Relaxed structures from a DFT study of interstitial Mo in Si2ON2 (Cmc21)

They can include metastable forms and reference structures, such as a clean host or a free molecule. Learned potentials proposed many of the starting structures, and made any amorphous part.

A periodic cell (MoN64O32Si64, charge +1, atomic moments summing to 4.3 μB), relaxed in r2SCAN:
161
Lattice="-8.8846 0 9.712 8.8846 0 9.712 -8.8846 11.0019 0" pbc="T T T"
N -6.389 7.572 0.755
Si -2.912 1.932 2.424
Si -1.612 4.72 2.427
Si -6.017 7.419 2.426
Si -7.304 10.155 2.428
Mo 0 2.125 2.475
O -4.446 7.1 2.673
O -8.885 9.858 2.68
N -1.933 0.696 3.185
N 1.934 0.695 3.185
N -2.504 3.443 3.185
N -6.946 6.188 3.185
N -6.378 8.935 3.186
Si -1.592 0.814 4.892
Si 1.593 0.813 4.892
Si -6.02 3.582 4.856
Si -2.877 3.588 4.872
Si -7.315 6.331 4.859
Si -1.573 6.339 4.864
Si -11.765 9.07 4.863
Si -6.004 9.07 4.863
O 0 1.105 5.122
O -4.446 3.907 5.104
O -8.884 6.662 5.108
O -4.439 9.409 5.105
N -6.382 2.069 5.606
N -2.502 2.072 5.616
N 2.502 2.072 5.616
N -6.947 4.819 5.611
N -1.939 4.821 5.611
N -6.379 7.566 5.612
N -2.5 7.575 5.612
N -10.84 10.31 5.62
N -6.929 10.31 5.62
Si -6.009 1.926 7.275
Si -2.869 1.925 7.296
Si 2.87 1.925 7.296
Si -7.316 4.676 7.282
Si -1.57 4.675 7.288
Si 1.569 4.675 7.289
Si -11.759 7.421 7.286
Si -6.01 7.421 7.286
Si -2.87 7.422 7.284
Si -10.458 10.169 7.295
Si -7.311 10.168 7.295
Si -1.572 10.166 7.277
O -4.441 1.6 7.532
O 4.441 1.6 7.532
O -8.885 4.347 7.538
O 0 4.343 7.53
O -4.44 7.095 7.534
O -8.884 9.845 7.528
N -6.932 0.678 8.026
N -1.939 0.683 8.039
N 1.94 0.683 8.039
N -6.388 3.432 8.037
N -2.501 3.436 8.042
N 2.501 3.436 8.042
N -10.828 6.184 8.04
N -6.941 6.184 8.041
N -1.94 6.185 8.038
N 1.94 6.184 8.038
N -11.386 8.93 8.042
N -6.382 8.93 8.042
N -2.501 8.932 8.038
Si -7.285 0.812 9.686
Si -1.569 0.829 9.714
Si 1.57 0.829 9.714
Si 7.286 0.812 9.686
Si -11.762 3.585 9.701
Si -6.007 3.585 9.701
Si -2.864 3.583 9.717
Si 2.865 3.583 9.717
Si -10.457 6.341 9.709
Si -7.312 6.34 9.709
Si -1.569 6.331 9.712
Si 1.569 6.33 9.711
Si -14.895 9.073 9.708
Si -11.757 9.086 9.713
Si -6.012 9.086 9.714
Si -2.874 9.073 9.708
O -8.884 1.154 9.921
O 0.001 1.157 9.961
O -4.441 3.902 9.965
O 4.442 3.902 9.966
O -8.884 6.654 9.964
O 0 6.661 9.96
O -13.329 9.412 9.962
O -4.44 9.412 9.962
N -6.378 2.063 10.462
N -2.497 2.071 10.467
N 2.498 2.071 10.467
N 6.378 2.063 10.462
N -10.83 4.822 10.465
N -6.939 4.822 10.466
N -1.941 4.823 10.468
N 1.941 4.823 10.469
N -11.387 7.574 10.466
N -6.381 7.574 10.465
N -2.495 7.573 10.467
N -15.827 10.319 10.469
N -10.827 10.323 10.468
N -6.942 10.322 10.468
N -1.942 10.319 10.469
Si -5.972 1.932 12.136
Si -2.846 1.926 12.142
Si 2.846 1.926 12.142
Si -7.273 4.719 12.139
Si -1.569 4.678 12.141
Si 1.569 4.678 12.141
Si -11.766 7.444 12.137
Si -6.003 7.444 12.137
Si -2.867 7.419 12.138
Si -10.453 10.177 12.14
Si -7.317 10.177 12.14
Si -1.58 10.155 12.14
O -4.423 1.588 12.396
O 4.423 1.588 12.396
O 0 4.348 12.388
O -8.885 4.427 12.41
O -4.438 7.101 12.385
O -8.885 9.838 12.386
N -1.926 0.687 12.895
N 1.926 0.687 12.895
N -6.38 3.443 12.897
N -2.498 3.438 12.895
N 2.499 3.439 12.895
N -10.843 6.206 12.902
N -6.926 6.205 12.902
N -1.938 6.188 12.897
N -11.391 8.945 12.893
N -6.378 8.945 12.894
N -2.507 8.935 12.898
Si -1.567 0.83 14.57
Si 1.567 0.829 14.57
Si -6.008 3.587 14.584
Si -2.864 3.582 14.568
Si -7.311 6.338 14.576
Si -1.569 6.331 14.571
Si -11.753 9.085 14.568
Si -6.017 9.085 14.568
O 0 1.16 14.828
O -4.438 3.907 14.815
O -8.884 6.658 14.809
O -4.446 9.409 14.817
N -2.502 2.069 15.319
N -6.946 4.821 15.323
N -1.938 4.82 15.323
N -6.385 7.575 15.324
N -2.505 7.566 15.324
N -10.823 10.32 15.32
N -6.947 10.319 15.321
Si -2.875 1.926 16.987
Si -1.569 4.676 16.994
Si -6.014 7.422 16.996
Si -7.313 10.166 16.99
O -4.444 7.095 17.245
O -8.885 9.852 17.247
N -1.953 0.678 17.738
N -2.497 3.432 17.749
N -6.384 8.932 17.75

A periodic cell (MoN64O32Si64, charge +3, atomic moments summing to 2.7 μB), relaxed in r2SCAN:
161
Lattice="-8.8846 0 9.712 8.8846 0 9.712 -8.8846 11.0019 0" pbc="T T T"
N -2.239 2.168 0.799
N -6.389 7.572 0.765
Si -6.026 7.421 2.439
Si -2.821 1.932 2.463
Si -1.662 4.738 2.503
Si -7.312 10.168 2.451
O -8.885 9.843 2.649
O -4.451 7.089 2.689
N -1.903 0.697 3.197
N 1.903 0.696 3.197
N -2.494 3.453 3.214
N -6.953 6.182 3.188
N -6.378 8.94 3.191
Si -6.02 3.585 4.847
Si -1.564 0.828 4.888
Si 1.564 0.828 4.888
Si -2.884 3.592 4.906
Si -7.32 6.338 4.857
Si -1.578 6.359 4.897
Si -11.756 9.082 4.868
Si -6.013 9.082 4.868
O 0 1.18 5.135
O -4.452 3.926 5.116
O -8.884 6.669 5.131
O -4.446 9.423 5.117
N -6.376 2.071 5.6
N -2.507 2.072 5.619
N 2.507 2.073 5.619
N -6.971 4.811 5.609
N -1.934 4.832 5.619
N -6.376 7.565 5.613
N -2.511 7.588 5.623
N -10.819 10.317 5.619
N -6.951 10.317 5.619
Si -5.986 1.914 7.252
Si -2.854 1.923 7.299
Si 2.854 1.923 7.299
Si -7.315 4.676 7.272
Si -1.567 4.681 7.301
Si 1.566 4.681 7.301
Si -11.769 7.428 7.279
Si -6 7.428 7.279
Si -2.873 7.423 7.298
Si -10.45 10.166 7.293
Si -7.319 10.166 7.293
Si -1.579 10.16 7.267
O 0 4.336 7.538
O -8.885 9.825 7.548
O -4.43 1.613 7.555
O 4.429 1.614 7.555
O -8.885 4.32 7.639
O -4.44 7.084 7.552
N -6.888 0.668 8.024
N -1.931 0.68 8.041
N 1.931 0.68 8.041
N -6.397 3.421 8.035
N -2.515 3.447 8.042
N 2.514 3.447 8.042
N -10.83 6.176 8.041
N -6.939 6.176 8.041
N -1.933 6.191 8.045
N 1.933 6.191 8.045
N -11.387 8.925 8.046
N -6.382 8.926 8.045
N -2.497 8.934 8.047
Si -7.272 0.763 9.661
Si -1.564 0.823 9.714
Si 1.565 0.823 9.714
Si 7.272 0.763 9.661
Si -5.992 3.58 9.675
Si -2.856 3.578 9.717
Si 2.855 3.579 9.717
Si -1.567 6.332 9.72
Si 1.567 6.332 9.72
Si -10.446 6.385 9.687
Si -7.323 6.385 9.687
Si -14.893 9.063 9.716
Si -11.763 9.086 9.712
Si -6.006 9.085 9.712
Si -2.877 9.062 9.716
O -8.885 1.19 9.782
O 0 1.155 9.979
O -4.461 3.876 10.007
O 4.461 3.876 10.007
O -8.885 6.685 9.971
O 0 6.654 9.977
O -13.331 9.409 9.975
O -4.439 9.409 9.976
Mo -8.885 3.331 10.411
N -10.679 4.75 10.442
N -7.091 4.75 10.442
N -2.504 2.065 10.453
N 2.504 2.065 10.453
N -6.645 2.168 10.511
N -1.956 4.825 10.472
N 1.956 4.825 10.472
N -11.41 7.547 10.473
N -6.359 7.547 10.473
N -2.496 7.571 10.477
N -15.816 10.329 10.48
N -10.823 10.31 10.466
N -6.947 10.31 10.466
N -1.954 10.329 10.48
Si -2.887 1.928 12.12
Si 2.887 1.928 12.12
Si -1.569 4.67 12.142
Si 1.569 4.67 12.142
Si -10.457 10.188 12.141
Si -7.312 10.187 12.141
Si -6.064 1.932 12.175
O -8.885 4.347 12.24
Si -7.223 4.737 12.215
Si -2.859 7.421 12.151
Si -11.783 7.463 12.152
Si -5.987 7.463 12.152
Si -1.574 10.168 12.163
O -4.491 1.616 12.262
O 4.491 1.616 12.262
O 0 4.33 12.386
O -4.434 7.088 12.401
O -8.885 9.877 12.406
N -1.978 0.69 12.89
N 1.978 0.69 12.889
N -2.524 3.436 12.884
N 2.524 3.436 12.884
N -6.39 3.454 12.926
N -10.832 6.226 12.915
N -6.938 6.226 12.915
N -1.931 6.182 12.9
N -2.507 8.939 12.904
N -11.394 8.952 12.897
N -6.376 8.952 12.897
Si -1.571 0.836 14.553
Si 1.571 0.836 14.553
Si -6.001 3.592 14.618
Si -2.865 3.585 14.559
Si -1.564 6.338 14.569
Si -7.306 6.359 14.609
Si -11.765 9.098 14.573
Si -6.005 9.098 14.572
O 0 1.172 14.794
O -4.433 3.927 14.828
O -8.885 6.67 14.801
O -4.438 9.423 14.829
N -2.508 2.071 15.312
N -6.951 4.832 15.331
N -1.914 4.811 15.321
N -6.373 7.588 15.335
N -2.507 7.564 15.325
N -10.817 10.327 15.313
N -6.952 10.326 15.313
Si -2.899 1.914 16.964
Si -1.57 4.676 16.984
Si -6.012 7.423 17.01
Si -7.306 10.16 16.979
O -4.444 7.084 17.265
O -8.885 9.902 17.266
N -1.997 0.669 17.736
N -2.488 3.421 17.746
N -6.388 8.934 17.759
Si -2.893 3.58 19.387

A periodic cell (MoN32O16Si32, charge -2), relaxed in r2SCAN:
81
Lattice="8.8846 -5.5009 0 -8.8846 -5.5009 0 0 -5.5009 -9.712" pbc="T T T"
Si -2.872 -12.938 -9.687
Si 2.918 -12.918 -9.671
Si -1.553 -10.181 -9.678
Si 1.585 -10.17 -9.671
O -4.454 -12.628 -9.472
O 0.032 -15.271 -9.433
O 4.498 -12.617 -9.438
O 0.014 -9.891 -9.37
N -2.461 -14.433 -8.924
N 2.509 -14.407 -8.899
N -6.906 -11.665 -8.891
N -1.964 -11.679 -8.92
N 2.003 -11.665 -8.908
N 6.964 -11.679 -8.907
N -2.459 -8.931 -8.923
N 2.485 -8.918 -8.916
Si -5.981 -9.063 -7.25
Si 6.022 -9.076 -7.273
Si -1.556 -6.312 -7.255
Si -1.56 -11.827 -7.247
Si 1.594 -11.816 -7.236
Si -2.823 -9.076 -7.25
Si 2.858 -9.07 -7.244
Si 1.598 -6.308 -7.244
O 0.018 -12.174 -7.049
O -4.403 -9.4 -7.012
O 4.439 -9.4 -7.025
O 0.021 -6.617 -6.987
N -2.497 -13.069 -6.516
N 2.533 -13.057 -6.503
N -6.891 -10.312 -6.488
N -1.885 -10.304 -6.48
N 1.918 -10.295 -6.467
N 6.928 -10.319 -6.498
N -2.467 -7.563 -6.499
N 2.503 -7.559 -6.488
Si -1.578 -10.19 -4.76
Si -6.02 -7.406 -4.817
Si -2.871 -7.426 -4.833
Si 2.901 -7.426 -4.823
Si 6.051 -7.42 -4.83
Si -1.564 -4.684 -4.836
Si 1.598 -4.677 -4.827
Si 1.599 -10.185 -4.745
O -4.436 -7.079 -4.604
O 4.469 -7.096 -4.607
O 0.016 -4.439 -4.639
O 0.008 -9.78 -4.443
N -1.927 -11.705 -4.104
N 1.943 -11.703 -4.09
N -6.405 -8.923 -4.085
N -2.556 -8.936 -4.082
N 2.569 -8.928 -4.062
N 6.431 -8.936 -4.093
N -1.935 -6.194 -4.074
N 1.979 -6.183 -4.065
O -0.01 -2.153 -2.802
Si -7.7 -6.492 -2.464
Si 7.677 -6.473 -2.461
Si -2.977 -9.059 -2.402
Si 3.005 -9.048 -2.384
Si -1.551 -6.345 -2.403
Si 1.599 -6.334 -2.395
Si -2.72 -3.524 -2.398
Si 2.742 -3.507 -2.391
O 4.59 -9.281 -2.167
O -4.566 -9.237 -2.162
O 0.025 -6.747 -2.184
Mo 0.002 -10.06 -1.977
N -2.508 -7.545 -1.653
N -1.857 -4.824 -1.65
N -2.262 -10.33 -1.614
N 2.25 -10.282 -1.583
N 6.537 -7.56 -1.62
N -6.537 -7.548 -1.613
N 2.569 -7.521 -1.641
N 1.891 -4.813 -1.642
Si 7.296 -4.713 -0.052
Si -7.235 -4.689 -0.009
Si -2.804 -1.912 0.001
Si 2.837 -1.904 0

A periodic cell (MoN64O32Si64, charge -2), relaxed in r2SCAN:
161
Lattice="-8.8846 0 9.712 8.8846 0 9.712 -8.8846 11.0019 0" pbc="T T T"
N -6.379 7.574 0.744
Si -1.571 4.681 2.436
Si -6.001 7.421 2.415
Si -2.849 1.915 2.461
Si -7.313 10.177 2.46
O -4.429 7.085 2.66
O -8.888 9.811 2.657
N -1.907 0.687 3.218
N 1.901 0.693 3.227
N -2.499 3.444 3.187
N -6.931 6.184 3.17
N -6.353 8.928 3.158
Si -7.309 6.336 4.845
Si -6.002 9.062 4.845
Si -1.594 0.776 4.945
Si -6.026 3.597 4.867
Si -2.879 3.569 4.86
Si -1.576 6.328 4.861
Si 1.578 0.78 4.955
O -8.892 6.604 5.017
O -4.451 3.919 5.104
O -4.426 9.393 5.087
O -0.01 1.16 5.246
N -6.453 2.102 5.616
N -2.555 2.059 5.602
N 2.535 2.068 5.615
N -6.946 4.832 5.618
N -1.943 4.816 5.608
N -6.343 7.537 5.59
N -2.492 7.571 5.619
N -10.831 10.24 5.564
N -6.956 10.24 5.567
O -8.906 8.69 6.87
Si -10.09 9.885 7.178
Si -7.722 9.87 7.167
Si -6.111 1.958 7.29
Si -2.963 1.951 7.283
Si 2.95 1.968 7.295
Si -7.32 4.704 7.289
Si -1.579 4.678 7.286
Si 1.577 4.691 7.289
Si -11.761 7.434 7.283
Si -6.022 7.443 7.285
Si -2.87 7.433 7.29
Si -1.569 10.172 7.29
O -4.552 1.715 7.488
O 4.535 1.7 7.495
O 0.001 4.326 7.534
O -8.89 4.4 7.515
O -4.439 7.114 7.536
Mo -0.008 0.794 7.678
N -2.551 3.486 8.024
N 2.565 3.513 8.028
N -10.871 6.17 8.046
N -6.911 6.179 8.049
N -1.914 6.205 8.03
N 1.898 6.22 8.034
N -11.344 8.913 8.024
N -6.45 8.923 8.022
N -2.5 8.943 8.045
N -6.999 0.694 8.054
N -2.243 0.728 8.104
N 2.192 0.779 8.126
N -6.466 3.444 8.072
Si -7.323 0.828 9.74
Si -1.633 0.785 9.656
Si 1.653 0.816 9.694
Si 7.308 0.82 9.737
Si -11.736 3.579 9.727
Si -6.036 3.582 9.729
Si -2.877 3.563 9.709
Si 2.884 3.587 9.716
Si -10.465 6.338 9.704
Si -7.311 6.345 9.707
Si -1.579 6.33 9.711
Si 1.565 6.341 9.714
Si -14.883 9.093 9.721
Si -11.727 9.094 9.667
Si -6.055 9.104 9.663
Si -2.894 9.084 9.715
O 0.012 1.173 9.893
O -8.889 6.649 9.933
O -13.31 9.398 9.947
O -4.467 9.396 9.928
O -8.893 1.14 10.011
O -4.458 3.885 9.959
O 4.462 3.911 9.965
O -0.009 6.654 9.986
N -6.409 2.075 10.492
N -2.472 2.083 10.497
N 2.493 2.106 10.515
N 6.388 2.066 10.489
N -10.818 4.826 10.478
N -6.942 4.837 10.483
N -1.958 4.821 10.458
N 1.952 4.834 10.463
N -11.377 7.578 10.465
N -6.408 7.592 10.468
N -2.521 7.564 10.452
N -15.813 10.327 10.489
N -10.839 10.314 10.492
N -6.919 10.331 10.502
N -1.964 10.318 10.485
Si -2.88 1.926 12.141
Si -1.582 4.669 12.13
Si 1.573 4.677 12.133
Si -11.743 7.432 12.13
Si -6.036 7.44 12.132
Si -2.894 7.415 12.125
Si -10.461 10.182 12.142
Si -7.31 10.191 12.148
Si -6.041 1.918 12.173
Si 2.882 1.941 12.16
Si -7.313 4.686 12.151
Si -1.579 10.17 12.168
O -4.459 1.601 12.395
O 4.455 1.605 12.421
O -0.003 4.35 12.367
O -8.884 4.351 12.398
O -4.467 7.087 12.37
O -8.885 9.884 12.415
N -1.967 0.681 12.908
N 1.958 0.694 12.911
N -6.387 3.447 12.903
N -2.506 3.436 12.9
N 2.502 3.451 12.909
N -10.822 6.191 12.899
N -6.956 6.198 12.902
N -1.968 6.174 12.878
N -11.365 8.928 12.903
N -6.408 8.936 12.907
N -2.537 8.921 12.868
Si -1.578 0.824 14.566
Si 1.566 0.833 14.569
Si -6.014 3.573 14.576
Si -2.867 3.585 14.571
Si -7.317 6.335 14.575
Si -1.588 6.328 14.554
Si -11.746 9.076 14.569
Si -6.032 9.083 14.574
Si -2.891 9.056 14.555
O -0.007 1.129 14.806
O -4.439 3.912 14.814
O -8.89 6.654 14.824
O -4.465 9.391 14.801
N -2.451 2.088 15.325
N -6.943 4.826 15.324
N -1.947 4.82 15.324
N -2.556 7.528 15.3
N -6.409 7.582 15.335
N -10.831 10.322 15.333
N -6.942 10.332 15.336
Si -2.79 1.948 17
Si -1.576 4.696 16.996
Si -6.025 7.442 17.005
Si -7.32 10.181 17.005
O -4.46 7.104 17.246
O -8.886 9.813 17.232
N -1.9 0.684 17.763
N -2.429 3.433 17.78
N -6.383 8.955 17.76

A periodic cell (MoN64O32Si64, charge -1, atomic moments summing to 0.9 μB), relaxed in r2SCAN:
161
Lattice="-8.8846 0 9.712 8.8846 0 9.712 -8.8846 11.0019 0" pbc="T T T"
N -6.389 7.584 0.749
Si -2.864 1.857 2.408
Si -1.575 4.679 2.41
Si -6.019 7.455 2.428
Si -7.332 10.176 2.41
O -8.883 9.721 2.578
O -4.45 7.097 2.665
N -1.903 0.646 3.109
N 1.842 0.708 3.115
N -2.314 3.325 3.205
N -6.951 6.21 3.174
N -6.365 8.971 3.17
Mo -0.078 1.899 3.253
Si -5.98 3.597 4.843
Si -2.807 3.501 4.88
Si -1.581 6.314 4.861
Si -7.304 6.358 4.851
Si -11.703 9.137 4.863
Si -2.9 9.075 4.862
Si -6.061 9.162 4.86
Si 1.195 0.978 5.026
O -4.39 3.886 5.012
Si -1.215 0.946 5.067
O -8.886 6.632 5.101
O -4.463 9.429 5.108
N -6.38 2.092 5.606
N 2.486 2.06 5.647
N -6.893 4.848 5.602
N -1.926 4.798 5.612
N -6.401 7.614 5.595
N -2.52 7.553 5.603
N -10.734 10.329 5.607
N -7.034 10.36 5.589
N -2.512 2.024 5.667
O 0.004 1.009 6.28
Si -6.026 1.942 7.282
Si -2.884 1.896 7.317
Si 2.871 1.918 7.297
Si -7.303 4.7 7.266
Si -1.572 4.651 7.292
Si 1.574 4.675 7.286
Si -11.747 7.441 7.274
Si -2.887 7.407 7.278
Si -6.029 7.466 7.267
Si -10.405 10.187 7.289
Si -7.37 10.217 7.271
Si -1.573 10.161 7.276
O 4.456 1.619 7.547
O -8.879 4.363 7.493
O -4.461 7.097 7.519
O -4.469 1.617 7.573
O 0.004 4.366 7.551
O -8.881 9.758 7.697
N -6.966 0.7 8.021
N 2.503 3.445 8.05
N -6.386 3.459 8.029
N -10.829 6.184 8.032
N -6.952 6.211 8.024
N -1.96 6.168 8.034
N 1.947 6.195 8.033
N -11.382 8.937 8.034
N -2.504 8.918 8.021
N -6.382 8.968 8.02
N -2.022 0.637 8.1
N 2.01 0.666 8.091
N -2.491 3.418 8.062
Si -7.314 0.836 9.7
Si -1.58 0.809 9.731
Si 1.575 0.831 9.723
Si 7.303 0.809 9.698
Si -5.999 3.59 9.697
Si -2.859 3.568 9.726
Si 2.862 3.588 9.718
Si -10.463 6.328 9.703
Si -1.577 6.325 9.705
Si 1.571 6.344 9.706
Si -7.309 6.351 9.696
Si -14.895 9.091 9.702
Si -11.748 9.081 9.703
Si -6.022 9.104 9.69
Si -2.875 9.065 9.694
O -8.893 1.173 9.95
O -0.005 6.661 9.942
O -4.443 9.404 9.947
O -0.005 1.143 9.966
O -4.431 3.91 9.967
O 4.44 3.912 9.965
O -8.888 6.634 9.961
O -13.322 9.403 9.957
N -6.381 2.084 10.442
N 6.359 2.053 10.437
N -15.83 10.326 10.437
N -1.929 10.29 10.426
N -2.501 2.06 10.487
N 2.489 2.086 10.48
N -10.839 4.81 10.459
N -6.91 4.843 10.454
N -1.935 4.816 10.47
N 1.94 4.837 10.467
N -11.385 7.562 10.466
N -6.397 7.593 10.459
N -2.509 7.558 10.46
N -10.825 10.302 10.493
N -6.936 10.329 10.488
Si -6.034 1.893 12.127
Si 2.864 1.943 12.143
Si -7.269 4.711 12.12
Si -1.574 4.671 12.144
Si 1.569 4.695 12.14
Si -11.764 7.42 12.137
Si -6.009 7.45 12.129
Si -2.873 7.426 12.14
Si -1.559 10.138 12.115
Si -2.882 1.915 12.151
Si -10.457 10.163 12.159
Si -7.308 10.185 12.153
O -8.861 4.378 12.334
O -4.46 1.594 12.394
O 4.442 1.633 12.394
O 0 4.353 12.393
O -4.446 7.092 12.37
O -8.88 9.854 12.414
N -1.953 0.675 12.906
N 1.945 0.7 12.901
N -6.466 3.4 12.901
N -2.505 3.43 12.894
N 2.498 3.455 12.891
N -10.852 6.159 12.896
N -6.928 6.203 12.893
N -1.948 6.182 12.891
N -11.387 8.919 12.905
N -2.51 8.932 12.886
N -6.365 8.951 12.9
Si -1.575 0.823 14.575
Si 1.578 0.841 14.574
Si -6.054 3.537 14.59
Si -2.893 3.579 14.563
Si -7.309 6.341 14.569
Si -1.581 6.339 14.565
Si -5.98 9.097 14.572
O 0 1.147 14.822
O -4.471 3.891 14.776
O -8.89 6.662 14.787
O -4.412 9.429 14.82
N -2.502 2.071 15.318
N -6.946 4.829 15.321
N -1.969 4.826 15.315
N -6.378 7.583 15.318
N -2.49 7.588 15.315
N -10.833 10.309 15.318
N -6.924 10.333 15.322
Si -2.865 1.922 16.992
Si -1.574 4.681 16.981
Si -6.004 7.431 16.991
Si -7.311 10.181 16.99
O -4.435 7.097 17.233
O -8.883 9.837 17.226
N -1.936 0.675 17.734
N -2.487 3.435 17.742
N -6.374 8.944 17.739
Si -2.881 3.568 19.408

A periodic cell (MoN32O16Si32, charge -1, atomic moments summing to 0.9 μB), relaxed in r2SCAN:
81
Lattice="8.8846 -5.5009 0 -8.8846 -5.5009 0 0 -5.5009 -9.712" pbc="T T T"
Si -2.802 -12.908 -9.696
Si 2.858 -12.924 -9.693
Si -7.367 -10.155 -9.698
Si -1.545 -10.148 -9.694
Si -2.891 -7.417 -9.691
Si 2.773 -7.417 -9.7
O -4.458 -12.538 -9.642
O -0.062 -15.35 -9.484
O 0.036 -9.848 -9.472
O 4.425 -12.641 -9.391
N -2.524 -14.406 -8.912
N 2.441 -14.42 -8.932
N -6.961 -11.652 -8.914
N 1.959 -11.665 -8.945
N 6.891 -11.656 -8.944
N -1.955 -11.642 -8.907
N -2.468 -8.911 -8.93
N 2.501 -8.914 -8.915
Si -1.556 -11.814 -7.255
Si 1.593 -11.821 -7.274
Si -6.035 -9.083 -7.263
Si -2.88 -9.077 -7.262
Si 2.853 -9.063 -7.251
Si -1.623 -6.315 -7.274
Si 1.526 -6.321 -7.26
Si 6.006 -9.058 -7.249
O -4.457 -9.441 -7.069
O 0.018 -12.154 -7.029
O 4.429 -9.357 -6.992
O -0.049 -6.658 -7.033
N -2.478 -13.06 -6.505
N 2.525 -13.056 -6.512
N -6.99 -10.313 -6.526
N -1.926 -10.306 -6.522
N 1.953 -10.32 -6.504
N 6.907 -10.314 -6.503
N 2.449 -7.564 -6.507
N -2.557 -7.549 -6.51
Si -1.572 -10.176 -4.844
Si 1.57 -10.185 -4.834
Si -6.061 -7.459 -4.808
Si -2.855 -7.454 -4.805
Si 2.85 -7.428 -4.842
Si 6.007 -7.423 -4.84
Si -1.598 -4.68 -4.833
Si 1.544 -4.681 -4.846
O 4.428 -7.155 -4.66
O 0.004 -9.857 -4.605
O -0.03 -4.36 -4.604
O -4.458 -7.085 -4.498
N -1.96 -11.688 -4.1
N 1.903 -11.696 -4.07
N -6.424 -8.964 -4.135
N -2.492 -8.961 -4.132
N 2.495 -8.944 -4.084
N 6.367 -8.937 -4.082
N -1.937 -6.188 -4.067
N 1.929 -6.194 -4.102
O 4.419 -4.932 -2.857
Si -3.265 -9.284 -2.555
Si 3.217 -3.772 -2.548
Si 2.861 -9.088 -2.41
Si -7.422 -6.308 -2.394
Si -1.492 -6.301 -2.392
Si 1.66 -6.285 -2.407
Si 7.193 -6.278 -2.405
Si -2.883 -3.58 -2.409
Mo -4.457 -7.302 -2.171
O -4.453 -3.997 -2.176
O -0.116 -12.052 -2.141
O 0.085 -6.564 -2.147
N -2.102 -10.295 -1.653
N 1.893 -10.287 -1.659
N 2.542 -7.57 -1.662
N 6.311 -7.562 -1.66
N -1.908 -4.772 -1.659
N 2.065 -4.802 -1.653
N -6.585 -7.535 -1.605
N -2.338 -7.513 -1.599
Si 1.619 -4.651 -0.023
Si 7.235 -4.644 -0.025
